Crystal record: Fe6SiSnGe (P-6)

This crystal was modelled from Fe6SiGe2 (P-62m) by replacing 50% of the Ge by Sn in an ordered pattern.

How was it computed?
VASP relaxed the cell in PBEsol, with PBE PAW potentials (Si, Fe, Ge_d, Sn_d), a 500 eV cutoff, Gaussian smearing of 0.1 eV. A copy was also relaxed with the machine-learned potential PET-OMat-S.

Computing times, on virtual CPUs of a shared Intel Xeon server
Method | k-points | One run
PBEsol (VASP) | 6×6×10 | not given
SCAN (GPAW) | 6×6×10 | 4.5 min on 8 CPUs
TASK (VASP) | 6×6×10 | not given
PET-OMat-S | n/a | under 1 s on 1 CPU
PBEsol+DMFT (w2dynamics) | 14×8×8 | not given
One run is the wall time to compute the 9-atom cell from scratch, at fixed geometry with those k-points, plus any analysis of its bands, orbitals and charges, which differs between methods. DMFT's k-points and times are for primitive cells, which can have fewer atoms, and one run covers its bands and all the iterations of its loop.

The anisotropy is the energy with the spins across an axis, as a mean over such directions, less that with them along it. Here that axis is the crystal's main axis of symmetry. It is the spin-orbit part alone, with no dipolar or shape energy, for a perfectly ordered crystal at 0 K, from the magnetic force theorem on a finer k-mesh than the one listed (in the first method, 11×11×21). In tests on 17 metals, PBEsol gave the measured sign for 16, but came within a factor of two for only 10. The spins were started parallel, and another order may lie lower.

Where are the atoms?
The crystal is hexagonal (P-6). Its primitive cell in POSCAR format:
Fe6SiSnGe
1.0
6.5492 0 0
-3.2746 5.6718 0
0 0 3.0578
Si Fe Sn Ge
1 6 1 1
Direct
0 0 0.5
0.2616 0.0097 0
0.7481 0.7384 0
0.9903 0.2519 0
0.6364 0.0245 0.5
0.3881 0.3636 0.5
0.9755 0.6119 0.5
0.3333 0.6667 0
0.6667 0.3333 0

What does the calculation predict?
Property | PBEsol | PET-OMat-S
Formation energy (eV/atom) | −0.115 | −0.054
Spin moment per atom (μB) | 1.37 | n/a
Volume per atom (Å³) | 12.62 | 13.24
Magnetocrystalline anisotropy (positive for an easy axis), in meV/atom | −0.034 | n/a

It has no band gap in PBEsol, and the states at the Fermi level are mainly Fe d. Dynamical mean-field theory (PBEsol+DMFT in w2dynamics; U = 6.6 eV and J = 0.82 eV on Fe d) describes the paramagnet at 600 K. Such results depend on U and J. The paramagnet is a metal whose quasiparticles are damped, so its mass enhancement is rough. It has a mass enhancement of 3.9 and unscreened d moments of up to 1.8 μB.

What is known of its stability?
At 0 K, PET-OMat-S finds no imaginary vibration in a supercell of 18 atoms. Its PBEsol energy of mixing from Fe6SiGe2 and Fe6SiSn2 in the P-62m structure is +8 meV/atom.